Hexagonal MgMoF6 from first principles

This crystal was derived from ZnMoF6 (R-3) by replacing Zn by Hg, then relaxing it anew from a structure of space group P-31c, then replacing Hg by Mg.

Method
r2SCAN: meta-GGA DFT (VASP), gave the structure
PBEsol: plane-wave DFT (VASP), relaxed for itself
PET-OMat-S: machine-learned potential, relaxed for itself

Computing times, on virtual CPUs of a shared AMD EPYC server
Method | k-points | One run
r2SCAN (VASP) | 7×7×3 | not given
r2SCAN (GPAW) | 7×7×3 | 2.6 min on 8 CPUs
PBEsol (VASP) | 7×7×3 | not given
TM (VASP) | 7×7×3 | not given
HSE06 (VASP) | 4×4×2 | not given
PET-OMat-S | n/a | under 1 s on 1 CPU
One run is the wall time to compute the 16-atom cell from scratch, at fixed geometry with those k-points, plus any analysis of its bands, orbitals and charges, which differs between methods.

A machine-learned potential finds that this structure, once disturbed, distorts and gains at least 508 meV per atom. r2SCAN tends to overstate a metal's moments. r2SCAN often misses the gap of magnetic compounds like this one. The density of states is a broadened average over interpolated bands, and can be 20% or more from the value at the Fermi level itself. Bulk MgMoF6 was computed with parallel spins. At its relaxed geometry under PBEsol, one antiparallel start ends within 15 meV per magnetic atom, so the true order is left open.

Properties
Property | Method and value
Formation energy (eV/atom) | r2SCAN gives −2.495, PBEsol gives −2.262
Spin moment per atom (μB) | r2SCAN gives 0.25, PBEsol gives 0.23
Volume per atom (Å³) | r2SCAN gives 13.48, PBEsol gives 13.57, PET-OMat-S gives 14.25
Density of states within 0.4 eV of E_F (states/eV per atom) | r2SCAN gives 0.29, PBEsol gives 0.42

It has no band gap in r2SCAN, and the states at the Fermi level are mainly Mo d. PBEsol+DMFT in the program w2dynamics has no result, as its Monte Carlo chains stayed in different states.

Stability
At 0 K, PET-OMat-S finds it unstable, with imaginary vibration at the zone centre (down to 251i cm⁻¹).

Structure
{"space_group": "P63/mmc (No. 194)", "abc_angstrom": [4.934, 4.934, 10.232], "angles": [90, 90, 120], "sites": [["F", "12k", 0.3386, 0.1693, 0.1267], ["Mg", "2c", 0.3333, 0.6667, 0.25], ["Mo", "2a", 0, 0, 0]]}